Relaxed structures: ScGeBiTe4

Sheets with different numbers of (0001) layers were taken from layered ScGeBiTe4, stacked as in the bulk. Each sheet stands free in vacuum, and its atoms and in-plane lattice relaxed.

ScGeBiTe4 (R3m), relaxed in r2SCAN+rVV10 (VASP):
{"group": "R3m", "cell": {"a": 4.241, "c": 41.36}, "sites": [["Bi", "3a", 0, 0, 0.4246], ["Ge", "3a", 0, 0, 0.999], ["Sc", "3a", 0, 0, 0.5772], ["Te", "3a", 0, 0, 0.1336], ["Te", "3a", 0, 0, 0.2877], ["Te", "3a", 0, 0, 0.7038], ["Te", "3a", 0, 0, 0.874]]}

ScGeBiTe4 (R3m), relaxed in rev-vdW-DF2 (Quantum ESPRESSO):
{"group": "R3m", "cell": {"a": 4.241, "c": 41.164}, "sites": [["Bi", "3a", 0, 0, 0.5746], ["Ge", "3a", 0, 0, 0.0011], ["Sc", "3a", 0, 0, 0.4233], ["Te", "3a", 0, 0, 0.1267], ["Te", "3a", 0, 0, 0.296], ["Te", "3a", 0, 0, 0.7133], ["Te", "3a", 0, 0, 0.865]]}

ScGeBiTe4 (R3m), relaxed in LDA (VASP):
{"group": "R3m", "cell": {"a": 4.165, "c": 40.285}, "sites": [["Bi", "3a", 0, 0, 0.574], ["Ge", "3a", 0, 0, 0.0013], ["Sc", "3a", 0, 0, 0.4238], ["Te", "3a", 0, 0, 0.1282], ["Te", "3a", 0, 0, 0.2959], ["Te", "3a", 0, 0, 0.7135], ["Te", "3a", 0, 0, 0.8634]]}

A sheet of ScGeBiTe4 (R3m), 1 layer, relaxed in r2SCAN+rVV10 (VASP):
7
Lattice="4.2438 0 0 -2.1219 3.6752 0 0 0 23.8174" pbc="T T F"
Te 0 0 6.58
Bi 2.122 1.225 8.355
Te 0 2.45 10.503
Ge 0 0 12.149
Te 2.122 1.225 13.908
Sc 0 2.45 15.798
Te 0 0 17.258

A sheet of ScGeBiTe4 (R3m), 1 layer, relaxed in LDA (VASP):
7
Lattice="4.1727 0 0 -2.0863 3.6136 0 0 0 23.8174" pbc="T T F"
Te 0 0 6.638
Bi 2.086 1.205 8.416
Te 0 2.409 10.537
Ge 0 0 12.159
Te 2.086 1.205 13.897
Sc 0 2.409 15.731
Te 0 0 17.172
